Computed properties of SrZn2Al2 (I4/mmm)

SrZn2Al2 was built from LaZn2Al2 (I4/mmm) by replacing La by Sr.

The geometry is from r2SCAN (our DFT code, 500 eV cutoff) under symmetry constraints. Values from PBEsol (our DFT code) follow a separate relaxation.

Computing times, on virtual CPUs of a shared AMD EPYC server
Method | k-points | One run
r2SCAN (our DFT code) | 10×10×10 | 35 s on 1 CPU
PBEsol (our DFT code) | 10×10×10 | 27 s on 1 CPU
r2SCAN+rVV10 (VASP) | 10×10×10 | not given
MS-PBEl (VASP) | 10×10×10 | not given
HSE06 (our DFT code) | 8×8×8 | 33 s on 4 CPUs
One run is the wall time to compute the 5-atom cell from scratch, at fixed geometry with those k-points, plus any analysis of its bands, orbitals and charges, which differs between methods.

The plasma energy is the unscreened one, from the bands' slopes on the Fermi surface, which was sampled on a fine grid of its own, and not on the k-mesh. It is not the plasmon's energy, which is shifted by transitions between bands. Among metals that have been measured, Drude fits to optical data mostly come within 10% of such values for simple and noble metals. They are up to about 40% lower for transition metals and their compounds, and lower still for strongly correlated ones. The mean over directions is a root mean square. The resistivity is only the part that phonons cause in a perfect, ordered crystal, by the Boltzmann equation with harmonic phonons and no thermal expansion. In tests, half of 74 compounds measured 1.1 to 2 times r2SCAN's value, or 1.2 to 2.1 times PBEsol's, in part from their defects. A quarter measured more, carbides often several times as much, and a few about a third less than was computed. The mean over directions is the inverse of the mean conductivity, and is near a polycrystal's value.

The crystal is tetragonal (I4/mmm). Its primitive cell in POSCAR format:
SrZn2Al2
1.0
0 -4.2289 0
-4.2289 0 0
2.1145 -2.1145 -5.6871
Al Zn Sr
2 2 1
Direct
0.75 0.75 0.5
0.25 0.25 0.5
0.3873 0.6127 0.2253
0.6127 0.3873 0.7747
0 0 0

Property | r2SCAN | PBEsol
Formation energy (eV/atom) | −0.329 | −0.293
Volume per atom (Å³) | 20.34 | 19.90
Resistivity from phonons at 300 K (mean over directions), in μΩ cm | 10.6 | 10.0
Drude plasma energy (mean over directions), in eV | 6.01 | 5.96

It has no band gap in r2SCAN. It has none in HSE06 either.

At 0 K, r2SCAN finds no imaginary vibration in a supercell of 135 atoms.